Relaxed structures: Ca2LaN2

One point defect at a time was put into Ca2LaN2: Ca vacancy; La-on-Ca antisite; La vacancy. The perfect cell has 35 atoms. Its lattice was held, and the atoms relaxed.

Ca2LaN2 (R-3m), relaxed in r2SCAN+D3(BJ):
{"group": "R-3m", "cell": {"a": 3.658, "c": 28.299}, "sites": [["Ca", "6c", 0, 0, 0.2352], ["La", "3a", 0, 0, 0], ["N", "6c", 0, 0, 0.388]]}

Ca2LaN2 (R-3m), relaxed in rVV10:
{"group": "R-3m", "cell": {"a": 3.694, "c": 28.349}, "sites": [["Ca", "6c", 0, 0, 0.2344], ["La", "3a", 0, 0, 0], ["N", "6c", 0, 0, 0.3884]]}

A neutral Ca vacancy in Ca2LaN2 (R-3m), 35-atom cell, relaxed in r2SCAN+D3(BJ):
{"group": "R3", "cell": {"a": 9.677, "c": 28.299}, "sites": [["Ca", "3a", 0, 0, 0.7657], ["Ca", "9b", 0.0418, 0.8028, 0.9031], ["Ca", "9b", 0.0454, 0.8103, 0.4283], ["Ca", "9b", 0.1381, 0.427, 0.7629], ["Ca", "9b", 0.1474, 0.4268, 0.2362], ["La", "3a", 0, 0, 0.0002], ["La", "9b", 0.0526, 0.8153, 0.6679], ["La", "9b", 0.1496, 0.4362, 0.9943], ["N", "3a", 0, 0, 0.386], ["N", "3a", 0, 0, 0.6097], ["N", "9b", 0.0462, 0.8126, 0.0557], ["N", "9b", 0.0532, 0.7868, 0.2849], ["N", "9b", 0.1365, 0.4315, 0.6104], ["N", "9b", 0.1453, 0.4282, 0.391]]}

A neutral Ca vacancy in Ca2LaN2 (R-3m), 35-atom cell, relaxed in rVV10:
{"group": "R3", "cell": {"a": 9.773, "c": 28.349}, "sites": [["Ca", "3a", 0, 0, 0.7666], ["Ca", "9b", 0.0419, 0.8028, 0.9021], ["Ca", "9b", 0.0455, 0.8103, 0.4291], ["Ca", "9b", 0.1378, 0.4271, 0.7638], ["Ca", "9b", 0.1479, 0.4271, 0.2353], ["La", "3a", 0, 0, 0.0001], ["La", "9b", 0.0528, 0.8152, 0.668], ["La", "9b", 0.1495, 0.436, 0.9942], ["N", "3a", 0, 0, 0.3861], ["N", "3a", 0, 0, 0.6096], ["N", "9b", 0.0461, 0.8123, 0.0561], ["N", "9b", 0.0532, 0.7869, 0.2843], ["N", "9b", 0.1365, 0.4316, 0.61], ["N", "9b", 0.1453, 0.4285, 0.3915]]}

A neutral La-on-Ca antisite in Ca2LaN2 (R-3m), 35-atom cell, relaxed in r2SCAN+D3(BJ):
{"group": "R3", "cell": {"a": 9.677, "c": 28.299}, "sites": [["Ca", "3a", 0, 0, 0.766], ["Ca", "9b", 0.0476, 0.8091, 0.4333], ["Ca", "9b", 0.0479, 0.8122, 0.9013], ["Ca", "9b", 0.1417, 0.4312, 0.2347], ["Ca", "9b", 0.1431, 0.4273, 0.7656], ["La", "3a", 0, 0, 0.0002], ["La", "3a", 0, 0, 0.2316], ["La", "9b", 0.0489, 0.8109, 0.6673], ["La", "9b", 0.1419, 0.4269, 0.0021], ["N", "3a", 0, 0, 0.3882], ["N", "3a", 0, 0, 0.6127], ["N", "9b", 0.0453, 0.8178, 0.2758], ["N", "9b", 0.0481, 0.8081, 0.054], ["N", "9b", 0.1424, 0.4293, 0.387], ["N", "9b", 0.1439, 0.4276, 0.6126]]}

A neutral La-on-Ca antisite in Ca2LaN2 (R-3m), 35-atom cell, relaxed in rVV10:
{"group": "R3", "cell": {"a": 9.773, "c": 28.349}, "sites": [["Ca", "3a", 0, 0, 0.7668], ["Ca", "9b", 0.0475, 0.8091, 0.4341], ["Ca", "9b", 0.0478, 0.8124, 0.9006], ["Ca", "9b", 0.1417, 0.4316, 0.234], ["Ca", "9b", 0.1436, 0.4274, 0.7664], ["La", "3a", 0, 0, 0.0003], ["La", "3a", 0, 0, 0.2306], ["La", "9b", 0.0486, 0.8107, 0.6673], ["La", "9b", 0.1418, 0.4269, 0.0021], ["N", "3a", 0, 0, 0.3887], ["N", "3a", 0, 0, 0.6122], ["N", "9b", 0.0455, 0.8175, 0.2754], ["N", "9b", 0.0481, 0.8082, 0.0545], ["N", "9b", 0.1425, 0.4292, 0.3874], ["N", "9b", 0.1439, 0.4276, 0.6122]]}

A neutral La vacancy in Ca2LaN2 (R-3m), 35-atom cell, relaxed in r2SCAN+D3(BJ):
{"group": "R-3", "cell": {"a": 9.677, "c": 28.299}, "sites": [["Ca", "6c", 0, 0, 0.2395], ["Ca", "18f", 0.049, 0.8222, 0.907], ["Ca", "18f", 0.064, 0.8257, 0.4302], ["La", "18f", 0.0594, 0.8104, 0.6657], ["N", "6c", 0, 0, 0.385], ["N", "18f", 0.0356, 0.8017, 0.2785], ["N", "18f", 0.0573, 0.791, 0.0622]]}

A neutral La vacancy in Ca2LaN2 (R-3m), 35-atom cell, relaxed in rVV10:
{"group": "R-3", "cell": {"a": 9.773, "c": 28.349}, "sites": [["Ca", "6c", 0, 0, 0.2385], ["Ca", "18f", 0.0488, 0.8222, 0.9061], ["Ca", "18f", 0.0634, 0.8252, 0.4313], ["La", "18f", 0.0587, 0.8101, 0.6657], ["N", "6c", 0, 0, 0.3857], ["N", "18f", 0.036, 0.8017, 0.2781], ["N", "18f", 0.0568, 0.7909, 0.0627]]}
